Relaxed structures: Pd2Si

A uniaxial stress strained Pd2Si along [1-100]. Positive strain is tensile. The atoms and the rest of the lattice relaxed, so that the only stress is the imposed one.

Pd2Si (P-62m), relaxed in LAK (VASP):
{"group": "P-62m", "cell": {"a": 6.562, "c": 3.581}, "sites": [["Pd", "3f", 0, 0.2635, 0], ["Pd", "3g", 0, 0.6049, 0.5], ["Si", "1b", 0, 0, 0.5], ["Si", "2c", "1/3", "2/3", 0]]}

Pd2Si (P-62m), -2.4% uniaxial strain along [1-100], relaxed in r2SCAN (VASP):
{"group": "Amm2", "cell": {"a": 3.549, "b": 10.944, "c": 6.551}, "sites": [["Pd", "2a", 0, 0, 0.7346], ["Pd", "2b", 0.5, 0, 0.3937], ["Pd", "4d", 0, 0.132, 0.1304], ["Pd", "4e", 0.5, 0.2001, 0.8106], ["Si", "2b", 0.5, 0, 0.998], ["Si", "4d", 0, 0.1654, 0.4958]]}

Pd2Si (P-62m), -2.4% uniaxial strain along [1-100], relaxed in PBEsol (VASP):
{"group": "Amm2", "cell": {"a": 3.503, "b": 10.939, "c": 6.507}, "sites": [["Pd", "2a", 0, 0, 0.7354], ["Pd", "2b", 0.5, 0, 0.3945], ["Pd", "4d", 0, 0.1319, 0.1312], ["Pd", "4e", 0.5, 0.199, 0.8074], ["Si", "2b", 0.5, 0, 0.9985], ["Si", "4d", 0, 0.1657, 0.4973]]}

Pd2Si (P-62m), -1.2% uniaxial strain along [1-100], relaxed in r2SCAN (VASP):
{"group": "Amm2", "cell": {"a": 3.531, "b": 11.078, "c": 6.507}, "sites": [["Pd", "2a", 0, 0, 0.7353], ["Pd", "2b", 0.5, 0, 0.3939], ["Pd", "4d", 0, 0.1319, 0.1313], ["Pd", "4e", 0.5, 0.1983, 0.8065], ["Si", "2b", 0.5, 0, 0.999], ["Si", "4d", 0, 0.1661, 0.4981]]}

Pd2Si (P-62m), -1.2% uniaxial strain along [1-100], relaxed in PBEsol (VASP):
{"group": "Amm2", "cell": {"a": 3.478, "b": 11.074, "c": 6.481}, "sites": [["Pd", "2a", 0, 0, 0.7353], ["Pd", "2b", 0.5, 0, 0.3942], ["Pd", "4d", 0, 0.1321, 0.1319], ["Pd", "4e", 0.5, 0.1978, 0.8049], ["Si", "2b", 0.5, 0, 0.9993], ["Si", "4d", 0, 0.1663, 0.4989]]}

Pd2Si (P-62m), +1.2% uniaxial strain along [1-100], relaxed in r2SCAN (VASP):
{"group": "Amm2", "cell": {"a": 3.483, "b": 11.347, "c": 6.457}, "sites": [["Pd", "2a", 0, 0, 0.2642], ["Pd", "2b", 0.5, 0, 0.6067], ["Pd", "4d", 0, 0.1326, 0.8671], ["Pd", "4e", 0.5, 0.1958, 0.1993], ["Si", "2b", 0.5, 0, 0.9991], ["Si", "4d", 0, 0.167, 0.4986]]}

Pd2Si (P-62m), +1.2% uniaxial strain along [1-100], relaxed in PBEsol (VASP):
{"group": "Amm2", "cell": {"a": 3.414, "b": 11.343, "c": 6.461}, "sites": [["Pd", "2a", 0, 0, 0.2654], ["Pd", "2b", 0.5, 0, 0.6074], ["Pd", "4d", 0, 0.1332, 0.8668], ["Pd", "4e", 0.5, 0.1958, 0.1983], ["Si", "2b", 0.5, 0, 0.9991], ["Si", "4d", 0, 0.1669, 0.499]]}

Pd2Si (P-62m), +2.4% uniaxial strain along [1-100], relaxed in r2SCAN (VASP):
{"group": "Amm2", "cell": {"a": 3.456, "b": 11.482, "c": 6.442}, "sites": [["Pd", "2a", 0, 0, 0.2639], ["Pd", "2b", 0.5, 0, 0.6074], ["Pd", "4d", 0, 0.1332, 0.8664], ["Pd", "4e", 0.5, 0.1949, 0.2014], ["Si", "2b", 0.5, 0, 0.998], ["Si", "4d", 0, 0.1672, 0.4975]]}

Pd2Si (P-62m), +2.4% uniaxial strain along [1-100], relaxed in PBEsol (VASP):
{"group": "Amm2", "cell": {"a": 3.376, "b": 11.477, "c": 6.466}, "sites": [["Pd", "2a", 0, 0, 0.2659], ["Pd", "2b", 0.5, 0, 0.6087], ["Pd", "4d", 0, 0.1341, 0.866], ["Pd", "4e", 0.5, 0.1949, 0.1993], ["Si", "2b", 0.5, 0, 0.9981], ["Si", "4d", 0, 0.1669, 0.4984]]}

Pd2Si (P-62m), +2.4% uniaxial strain along [1-100], relaxed in LAK (VASP):
{"group": "Amm2", "cell": {"a": 3.54, "b": 11.639, "c": 6.508}, "sites": [["Pd", "2a", 0, 0, 0.2619], ["Pd", "2b", 0.5, 0, 0.6055], ["Pd", "4d", 0, 0.1324, 0.8667], ["Pd", "4e", 0.5, 0.1951, 0.2041], ["Si", "2b", 0.5, 0, 0.9978], ["Si", "4d", 0, 0.1673, 0.4966]]}

Pd2Si (P-62m), +2.4% uniaxial strain along [1-100], other dimensions held, relaxed in r2SCAN (VASP):
{"group": "Amm2", "cell": {"a": 3.51, "b": 11.482, "c": 6.474}, "sites": [["Pd", "2a", 0, 0, 0.2637], ["Pd", "2b", 0.5, 0, 0.6075], ["Pd", "4d", 0, 0.133, 0.8665], ["Pd", "4e", 0.5, 0.1947, 0.2013], ["Si", "2b", 0.5, 0, 0.9984], ["Si", "4d", 0, 0.1671, 0.4975]]}

Pd2Si (P-62m), +2.4% uniaxial strain along [1-100], other dimensions held, relaxed in PBEsol (VASP):
{"group": "Amm2", "cell": {"a": 3.445, "b": 11.477, "c": 6.471}, "sites": [["Pd", "2a", 0, 0, 0.2649], ["Pd", "2b", 0.5, 0, 0.6081], ["Pd", "4d", 0, 0.1335, 0.8664], ["Pd", "4e", 0.5, 0.195, 0.1998], ["Si", "2b", 0.5, 0, 0.9983], ["Si", "4d", 0, 0.167, 0.4981]]}
